Zr2Nb2CN3 (Imm2)

This crystal was modelled from Zr2Mo2CN3 (Imm2; itself made from MoN by substitution) by replacing Mo by Nb.

Method
Structure relaxed by PBEsol in the program VASP. Relaxed separately: the machine-learned potential SevenNet-l3i5.

Computing times, on virtual CPUs of a shared Intel Xeon server
Method | k-points | One run
PBEsol (VASP) | 13×13×13 | not given
r2SCAN (VASP) | 13×13×13 | not given
r2SCAN-L (VASP) | 13×13×13 | not given
SevenNet-l3i5 | n/a | under 1 s on 1 CPU
PBEsol+DMFT (w2dynamics) | 12×12×12 | 12 min on 8 CPUs
One run is the wall time to compute the 8-atom cell from scratch, at fixed geometry with those k-points, plus any analysis of its bands, orbitals and charges, which differs between methods. DMFT's k-points and times are for primitive cells, which can have fewer atoms, and one run covers its bands and all the iterations of its loop.

The formation energy's elemental references include diamond-cubic C. The density of states is a broadened average over interpolated bands, and can be 20% or more from the value at the Fermi level itself.

Properties
Method | Formation energy (eV/atom) | Volume per atom (Å³) | Bulk modulus (GPa) | Density of states at E_F (states/eV per atom)
PBEsol | −1.078 | 11.74 | n/a | 0.49
SevenNet-l3i5 | −0.900 | 12.30 | 210 | n/a

It has no band gap in PBEsol, and the states at the Fermi level are mainly Nb d and Zr d. Dynamical mean-field theory (PBEsol+DMFT in w2dynamics; U = 3.1 eV and J = 0.48 eV on Nb d; a static U of 6 eV on N p) describes the paramagnet at 600 K. Such results depend on U and J, and some true Mott insulators stay metals. The paramagnet is a Fermi liquid. It has a mass enhancement of 1.1 and no large unscreened d moment.

Stability
At 0 K, SevenNet-l3i5 finds no imaginary vibration in a supercell of 32 atoms.

Structure
The crystal is orthorhombic (Imm2). Its primitive cell in extended XYZ format, in Å:
8
Lattice="0 0 3.0779 0 5.3842 0 -5.6667 2.6921 -1.5389" pbc="T T T"
C 0 1.709 0
N -2.787 6.284 1.539
N 0 4.537 1.539
N -2.88 3.592 0
Zr -4.224 5.381 0
Zr -1.442 2.689 1.539
Nb -1.386 5.403 0
Nb -4.281 2.711 1.539